Relaxed structures: LiAg

Films of LiAg with (10-10) faces were cut to different thicknesses. Each has the bulk's composition, and bare surfaces. Indices refer to the conventional cell of the ordered crystal (R-3m). On the cubic axes of the simpler crystal in which Li and Ag aren't told apart, (10-10) is of the type {211}. The in-plane lattice was held at the bulk's, and all atoms relaxed.

LiAg (R-3m), relaxed in PBE (VASP):
{"group": "R-3m", "cell": {"a": 2.943, "c": 13.304}, "sites": [["Ag", "3a", 0, 0, 0], ["Li", "3b", 0, 0, 0.5]]}

The (10-10) surface of LiAg (R-3m), 4.2 Å film, relaxed in PBE (VASP):
10
Lattice="2.9441 0 0 0 13.31 0 0 0 16.3774" pbc="T T F"
Ag 1.472 4.434 6.402
Li 1.472 11.219 6.614
Li 0 2.091 7.005
Ag 0 9.082 7.552
Ag 1.472 0 8.189
Li 1.472 6.655 8.189
Ag 0 4.228 8.826
Li 0 11.219 9.372
Li 1.472 2.091 9.763
Ag 1.472 8.876 9.976

The (10-10) surface of LiAg (R-3m), 5.1 Å film, relaxed in PBE (VASP):
12
Lattice="2.9441 0 0 0 13.31 0 0 0 17.2217" pbc="T T F"
Ag 1.472 4.126 6.22
Li 1.472 11.474 6.85
Li 0 1.928 7.149
Ag 0 9.24 7.46
Li 1.472 6.67 7.642
Ag 1.472 0.059 8.6
Ag 0 4.377 8.622
Li 0 11.077 9.58
Ag 1.472 8.506 9.762
Li 1.472 2.508 10.073
Li 0 6.273 10.372
Ag 0 0.311 11.002

The (10-10) surface of LiAg (R-3m), 5.9 Å film, relaxed in PBE (VASP):
14
Lattice="2.9441 0 0 0 13.31 0 0 0 18.0661" pbc="T T F"
Li 1.472 11.556 6.505
Ag 1.472 4.306 6.595
Ag 0 9.261 7.154
Li 0 2.109 7.309
Li 1.472 6.716 7.844
Ag 1.472 0.101 8.46
Ag 0 4.437 9.033
Li 0 11.092 9.033
Ag 1.472 8.772 9.606
Li 1.472 2.157 10.222
Li 0 6.764 10.757
Ag 0 12.922 10.912
Ag 1.472 4.567 11.471
Li 1.472 10.627 11.561

The (10-10) surface of LiAg (R-3m), 6.8 Å film, relaxed in PBE (VASP):
16
Lattice="2.9441 0 0 0 13.31 0 0 0 18.9104" pbc="T T F"
Li 1.472 11.179 6.548
Li 0 1.543 6.727
Li 1.472 6.619 7.245
Ag 1.472 3.827 7.292
Ag 0 9.025 7.394
Ag 1.472 13.148 8.241
Ag 0 5.373 9.257
Li 0 10.886 9.374
Li 1.472 2.424 9.536
Ag 1.472 7.937 9.653
Ag 0 0.162 10.669
Ag 1.472 4.285 11.516
Ag 0 9.483 11.619
Li 0 6.691 11.666
Li 1.472 11.767 12.183
Li 0 2.131 12.363
